Relaxed structures: Ba2LaRuO6

In Ba2LaRuO6, one Ba atom in 6 was replaced by Rb, Y or Lu. All runs used one cell of 30 atoms, in which the atoms and the lattice relaxed.

Ba2LaRuO6 (R-3), spin-polarized, not the ground state, relaxed in r2SCAN+D3(BJ):
{"group": "R-3", "cell": {"a": 6.069, "c": 14.627}, "sites": [["Ba", "6c", 0, 0, 0.2519], ["La", "3a", 0, 0, 0], ["O", "18f", 0.0333, 0.4711, 0.2435], ["Ru", "3b", 0, 0, 0.5]]}

Rb substituting for Ba in Ba2LaRuO6 (R-3), 1 in 6, spin-polarized, not the ground state, relaxed in r2SCAN:
30
Lattice="3.0363 -5.259 0 -3.0363 -5.259 0 0 0 -14.7267" pbc="T T T"
La 0 0 -14.69
O 0.214 -8.548 -13.46
O -1.437 -6.43 -13.46
O 1.223 -6.058 -13.46
Ba 0 -3.506 -13.508
Ru 0 -7.012 -12.289
O -1.303 -7.901 -11.199
O 1.422 -7.696 -11.199
O -0.118 -5.439 -11.199
Rb 0 0 -11.041
La 0 -3.506 -9.851
Ba 0 -7.012 -8.628
O 1.524 -4.649 -8.42
O -1.752 -4.254 -8.42
O 0.228 -1.615 -8.42
Ru 0 0 -7.357
O -0.233 -8.942 -6.213
O 1.788 -6.248 -6.213
O -1.555 -5.846 -6.213
Ba 0 -3.506 -6.136
La 0 -7.012 -4.899
Ba 0 0 -3.693
O 0.249 -5.084 -3.565
O -1.491 -2.933 -3.565
O 1.242 -2.501 -3.565
Ru 0 -3.506 -2.441
O -1.249 -4.503 -1.322
O 1.488 -4.089 -1.322
O -0.239 -1.926 -1.322
Ba 0 -7.012 -1.193

Rb substituting for Ba in Ba2LaRuO6 (R-3), 1 in 6, spin-polarized, not the ground state, relaxed in PBEsol:
30
Lattice="3.0185 -5.2282 0 -3.0185 -5.2282 0 0 0 -14.5613" pbc="T T T"
La 0 0 -14.527
Ba 0 -3.485 -13.358
O 0.258 -8.499 -13.324
O -1.452 -6.43 -13.324
O 1.194 -5.984 -13.324
Ru 0 -6.971 -12.154
O -1.285 -7.88 -11.061
O 1.43 -7.63 -11.061
O -0.144 -5.403 -11.061
Rb 0 0 -10.916
La 0 -3.485 -9.74
Ba 0 -6.971 -8.563
O 1.494 -4.66 -8.321
O -1.764 -4.192 -8.321
O 0.27 -1.605 -8.321
Ru 0 0 -7.269
O -0.274 -8.894 -6.128
O 1.803 -6.246 -6.128
O -1.529 -5.772 -6.128
Ba 0 -3.485 -6.061
La 0 -6.971 -4.846
Ba 0 0 -3.664
O 0.288 -5.051 -3.535
O -1.499 -2.952 -3.535
O 1.211 -2.453 -3.535
Ru 0 -3.485 -2.417
O -1.22 -4.509 -1.306
O 1.497 -4.03 -1.306
O -0.277 -1.917 -1.306
Ba 0 -6.971 -1.161

Rb substituting for Ba in Ba2LaRuO6 (R-3), 1 in 6, spin-polarized, not the ground state, relaxed in r2SCAN+D3(BJ):
30
Lattice="3.0284 -5.2454 0 -3.0284 -5.2454 0 0 0 -14.6781" pbc="T T T"
La 0 0 -14.642
Ba 0 -3.497 -13.464
O 0.224 -8.526 -13.416
O -1.439 -6.422 -13.416
O 1.214 -6.034 -13.416
Ru 0 -6.994 -12.248
O -1.297 -7.886 -11.162
O 1.421 -7.671 -11.162
O -0.124 -5.424 -11.162
Rb 0 0 -11.004
La 0 -3.497 -9.816
Ba 0 -6.994 -8.594
O 1.517 -4.642 -8.395
O -1.75 -4.238 -8.395
O 0.233 -1.611 -8.395
Ru 0 0 -7.334
O -0.238 -8.918 -6.193
O 1.785 -6.238 -6.193
O -1.547 -5.826 -6.193
Ba 0 -3.497 -6.113
La 0 -6.994 -4.883
Ba 0 0 -3.68
O 0.255 -5.072 -3.554
O -1.491 -2.93 -3.554
O 1.236 -2.489 -3.554
Ru 0 -3.497 -2.433
O -1.243 -4.497 -1.315
O 1.488 -4.074 -1.315
O -0.244 -1.92 -1.315
Ba 0 -6.994 -1.195

Y substituting for Ba in Ba2LaRuO6 (R-3), 1 in 6, spin-polarized, not the ground state, relaxed in r2SCAN:
30
Lattice="3.0282 -5.2449 0 -3.0282 -5.2449 0 0 0 -14.5213" pbc="T T T"
La 0 0 -14.366
Ba 0 -3.497 -13.464
O 0.475 -8.494 -13.209
O -1.537 -6.654 -13.209
O 1.062 -5.832 -13.209
Ru 0 -6.993 -12.082
O -0.879 -8.444 -10.906
O 1.696 -7.029 -10.906
O -0.817 -5.507 -10.906
Y 0 0 -10.351
La 0 -3.497 -9.874
O 1.538 -4.729 -8.552
O -1.837 -4.213 -8.552
O 0.298 -1.548 -8.552
Ba 0 -6.993 -8.527
Ru 0 0 -7.293
O -0.282 -8.909 -6.217
O 1.8 -6.28 -6.217
O -1.518 -5.791 -6.217
Ba 0 -3.497 -6.024
La 0 -6.993 -4.85
O 0.247 -5.076 -3.548
O -1.491 -2.921 -3.548
O 1.244 -2.493 -3.548
Ba 0 0 -3.543
Ru 0 -3.497 -2.406
O -1.268 -4.509 -1.278
O 1.51 -4.088 -1.278
O -0.243 -1.893 -1.278
Ba 0 -6.993 -1.171

Y substituting for Ba in Ba2LaRuO6 (R-3), 1 in 6, spin-polarized, not the ground state, relaxed in PBEsol:
30
Lattice="3.0074 -5.209 0 -3.0074 -5.209 0 0 0 -14.3906" pbc="T T T"
La 0 0 -14.249
Ba 0 -3.473 -13.372
O 0.48 -8.431 -13.093
O -1.527 -6.618 -13.093
O 1.047 -5.786 -13.093
Ru 0 -6.945 -11.968
O -0.863 -8.375 -10.8
O 1.67 -6.978 -10.8
O -0.806 -5.483 -10.8
Y 0 0 -10.241
La 0 -3.473 -9.785
O 1.513 -4.704 -8.482
O -1.823 -4.167 -8.482
O 0.31 -1.547 -8.482
Ba 0 -6.945 -8.439
Ru 0 0 -7.23
O -0.3 -8.845 -6.157
O 1.795 -6.255 -6.157
O -1.495 -5.736 -6.157
Ba 0 -3.473 -5.951
La 0 -6.945 -4.811
O 0.271 -5.044 -3.518
O -1.496 -2.922 -3.518
O 1.225 -2.452 -3.518
Ba 0 0 -3.521
Ru 0 -3.473 -2.387
O -1.251 -4.501 -1.258
O 1.516 -4.042 -1.258
O -0.265 -1.875 -1.258
Ba 0 -6.945 -1.173

Y substituting for Ba in Ba2LaRuO6 (R-3), 1 in 6, spin-polarized, not the ground state, relaxed in r2SCAN+D3(BJ):
30
Lattice="3.0211 -5.2328 0 -3.0211 -5.2328 0 0 0 -14.4628" pbc="T T T"
La 0 0 -14.306
Ba 0 -3.488 -13.403
O 0.476 -8.477 -13.153
O -1.537 -6.639 -13.153
O 1.061 -5.815 -13.153
Ru 0 -6.977 -12.03
O -0.877 -8.426 -10.861
O 1.693 -7.013 -10.861
O -0.816 -5.493 -10.861
Y 0 0 -10.32
La 0 -3.488 -9.837
Ba 0 -6.977 -8.492
O 1.532 -4.72 -8.517
O -1.833 -4.2 -8.517
O 0.3 -1.546 -8.517
Ru 0 0 -7.265
O -0.285 -8.888 -6.191
O 1.798 -6.268 -6.191
O -1.512 -5.775 -6.191
Ba 0 -3.488 -6.005
La 0 -6.977 -4.83
O 0.252 -5.064 -3.536
O -1.49 -2.919 -3.536
O 1.238 -2.483 -3.536
Ba 0 0 -3.533
Ru 0 -3.488 -2.396
O -1.263 -4.502 -1.273
O 1.509 -4.075 -1.273
O -0.246 -1.888 -1.273
Ba 0 -6.977 -1.163

Lu substituting for Ba in Ba2LaRuO6 (R-3), 1 in 6, spin-polarized, not the ground state, relaxed in r2SCAN:
30
Lattice="3.0188 -5.2286 0 -3.0188 -5.2286 0 0 0 -14.5506" pbc="T T T"
La 0 0 -14.363
Ba 0 -3.486 -13.517
O 0.493 -8.448 -13.245
O -1.525 -6.661 -13.245
O 1.032 -5.806 -13.245
Ru 0 -6.972 -12.107
O -0.823 -8.469 -10.922
O 1.708 -6.936 -10.922
O -0.885 -5.51 -10.922
Lu 0 0 -10.293
La 0 -3.486 -9.942
O 1.531 -4.701 -8.576
O -1.818 -4.204 -8.576
O 0.287 -1.552 -8.576
Ba 0 -6.972 -8.549
Ru 0 0 -7.308
O -0.272 -8.877 -6.237
O 1.786 -6.254 -6.237
O -1.514 -5.783 -6.237
Ba 0 -3.486 -6.064
La 0 -6.972 -4.859
O 0.236 -5.063 -3.549
O -1.484 -2.902 -3.549
O 1.248 -2.493 -3.549
Ba 0 0 -3.522
Ru 0 -3.486 -2.408
O -1.276 -4.489 -1.277
O 1.506 -4.089 -1.277
O -0.23 -1.879 -1.277
Ba 0 -6.972 -1.181

Lu substituting for Ba in Ba2LaRuO6 (R-3), 1 in 6, spin-polarized, not the ground state, relaxed in PBEsol:
30
Lattice="2.9986 -5.1938 0 -2.9986 -5.1938 0 0 0 -14.4189" pbc="T T T"
La 0 0 -14.247
Ba 0 -3.463 -13.421
O 0.497 -8.39 -13.127
O -1.517 -6.623 -13.127
O 1.02 -5.762 -13.127
Ru 0 -6.925 -11.991
O -0.812 -8.396 -10.817
O 1.68 -6.893 -10.817
O -0.868 -5.486 -10.817
Lu 0 0 -10.193
La 0 -3.463 -9.848
Ba 0 -6.925 -8.46
O 1.506 -4.677 -8.506
O -1.805 -4.16 -8.506
O 0.299 -1.551 -8.506
Ru 0 0 -7.246
O -0.29 -8.815 -6.177
O 1.782 -6.231 -6.177
O -1.492 -5.729 -6.177
Ba 0 -3.463 -5.988
La 0 -6.925 -4.821
O 0.261 -5.032 -3.52
O -1.49 -2.904 -3.52
O 1.229 -2.452 -3.52
Ba 0 0 -3.499
Ru 0 -3.463 -2.388
O -1.259 -4.482 -1.257
O 1.512 -4.043 -1.257
O -0.253 -1.862 -1.257
Ba 0 -6.925 -1.18

Lu substituting for Ba in Ba2LaRuO6 (R-3), 1 in 6, spin-polarized, not the ground state, relaxed in r2SCAN+D3(BJ):
30
Lattice="3.0117 -5.2165 0 -3.0117 -5.2165 0 0 0 -14.4923" pbc="T T T"
La 0 0 -14.302
Ba 0 -3.478 -13.457
O 0.495 -8.43 -13.192
O -1.524 -6.647 -13.192
O 1.029 -5.789 -13.192
Ru 0 -6.955 -12.056
O -0.821 -8.451 -10.879
O 1.706 -6.919 -10.879
O -0.884 -5.496 -10.879
Lu 0 0 -10.259
La 0 -3.478 -9.907
Ba 0 -6.955 -8.514
O 1.524 -4.69 -8.541
O -1.812 -4.191 -8.541
O 0.288 -1.551 -8.541
Ru 0 0 -7.279
O -0.275 -8.856 -6.211
O 1.783 -6.243 -6.211
O -1.509 -5.767 -6.211
Ba 0 -3.478 -6.044
La 0 -6.955 -4.839
O 0.24 -5.051 -3.537
O -1.482 -2.899 -3.537
O 1.242 -2.483 -3.537
Ba 0 0 -3.513
Ru 0 -3.478 -2.398
O -1.272 -4.482 -1.272
O 1.505 -4.077 -1.272
O -0.234 -1.874 -1.272
Ba 0 -6.955 -1.174
